Relaxed structures: BaTiO3

Biaxial strain was applied to BaTiO3 in the (100) plane. Positive strain is tensile. The atoms and the rest of the lattice relaxed, so that the only stress is the imposed one.

BaTiO3 (Amm2), -2.4% biaxial strain in the (100) plane, relaxed in PBE (Quantum ESPRESSO):
{"group": "Amm2", "cell": {"a": 4.044, "b": 5.659, "c": 5.71}, "sites": [["Ba", "2a", 0, 0, 0.0032], ["O", "2a", 0, 0, 0.4899], ["O", "4e", 0.5, 0.2459, 0.7348], ["Ti", "2b", 0.5, 0, 0.5171]]}

BaTiO3 (Amm2), -1.2% biaxial strain in the (100) plane, relaxed in PBE (Quantum ESPRESSO):
{"group": "Amm2", "cell": {"a": 4.01, "b": 5.729, "c": 5.78}, "sites": [["Ba", "2a", 0, 0, 0.0055], ["O", "2a", 0, 0, 0.4871], ["O", "4e", 0.5, 0.2435, 0.733], ["Ti", "2b", 0.5, 0, 0.5213]]}

BaTiO3 (Amm2), +1.2% biaxial strain in the (100) plane, relaxed in PBE (Quantum ESPRESSO):
{"group": "Amm2", "cell": {"a": 3.944, "b": 5.868, "c": 5.921}, "sites": [["Ba", "2a", 0, 0, 0.0106], ["O", "2a", 0, 0, 0.4808], ["O", "4e", 0.5, 0.2384, 0.73], ["Ti", "2b", 0.5, 0, 0.5285]]}

BaTiO3 (Amm2), +2.4% biaxial strain in the (100) plane, relaxed in PBE (Quantum ESPRESSO):
{"group": "Amm2", "cell": {"a": 3.912, "b": 5.937, "c": 5.991}, "sites": [["Ba", "2a", 0, 0, 0.0134], ["O", "2a", 0, 0, 0.4773], ["O", "4e", 0.5, 0.2358, 0.7288], ["Ti", "2b", 0.5, 0, 0.5317]]}

BaTiO3 (Amm2), +2.4% biaxial strain in the (100) plane, other dimensions held, relaxed in PBE (Quantum ESPRESSO):
{"group": "Amm2", "cell": {"a": 3.977, "b": 5.937, "c": 5.991}, "sites": [["Ba", "2a", 0, 0, 0.0136], ["O", "2a", 0, 0, 0.4798], ["O", "4e", 0.5, 0.2362, 0.7275], ["Ti", "2b", 0.5, 0, 0.5315]]}
